Relaxed structures: Ti4N4SO

In Ti4N4SO, one N atom in 12 (site 1 of 2) was replaced by C, Si or Se. All runs used one cell of 30 atoms, in which the atoms and the lattice relaxed.

C substituting for N (site 1 of 2) in Ti4N4SO (Cm), 1 in 12, spin-polarized, relaxed in PBE:
30
Lattice="5.3377 -2.9687 -5.3758 -5.3521 -2.929 -5.4122 -0.0404 6.0484 -5.4779" pbc="T T T"
S -0.02 -1.783 -12.332
Ti -3.321 2.243 -12.35
Ti 3.226 2.205 -12.344
Ti 2.02 -0.776 -12.244
N -2.185 0.928 -11.507
N 2.124 0.934 -11.423
Ti -1.796 1.043 -9.624
Ti 1.785 1.068 -9.555
O -0.058 -4.728 -9.267
O -0.017 1.204 -9.261
N -2.515 -0.508 -8.771
C -2.876 2.547 -8.783
N 2.484 -0.513 -8.73
N 2.789 2.5 -8.745
Ti -2.071 -0.803 -6.93
Ti 2.039 -0.843 -6.899
Ti 3.259 2.165 -6.937
S -0.025 -1.787 -6.584
S -0.044 4.234 -6.616
N -3.203 -2.078 -6.078
N 3.137 -2.143 -6.014
N -2.198 0.868 -6.023
N 2.18 0.851 -6.033
Ti -3.595 -1.864 -4.202
Ti -1.805 1.038 -4.165
Ti 1.795 1.007 -4.159
Ti 3.499 -1.975 -4.137
O -0.005 1.177 -3.873
N 2.474 -0.569 -3.302
N -2.517 -0.529 -3.318

Si substituting for N (site 1 of 2) in Ti4N4SO (Cm), 1 in 12, relaxed in PBE:
30
Lattice="5.2083 -2.9024 -5.0468 -5.5633 -2.6251 -5.5546 -0.4155 5.4679 -5.2768" pbc="T T T"
Ti -4.026 1.374 -12.195
Ti 2.56 1.374 -12.154
S -0.494 -0.73 -11.946
N -3.355 0.014 -10.857
N 2.408 -0.104 -10.825
Ti -1.701 0.478 -9.771
O -0.678 -3.771 -9.572
Si -2.423 2.856 -9.57
Ti 1.162 -3.882 -9.455
Ti 2.982 -1.453 -9.386
Ti 1.826 1.227 -9.383
O 0.048 0.924 -9.298
N -2.766 0.036 -8.288
N -3.151 -2.63 -8.205
N 1.949 -2.812 -8.066
N 2.519 -0.12 -8.005
N 2.283 2.676 -7.987
S -0.506 3.863 -7.628
Ti -3.456 1.435 -7.016
Ti -2.546 -1.374 -6.901
Ti 1.827 -1.464 -6.653
Ti 2.844 1.327 -6.695
S -0.487 -1.991 -6.05
N -3.249 0.154 -5.676
N 2.733 -2.733 -5.471
N -3.377 -2.576 -5.473
N 2.112 -0.026 -5.287
O -0.38 1.358 -4.198
Ti 1.498 1.257 -4.061
Ti 3.102 -1.356 -4.026
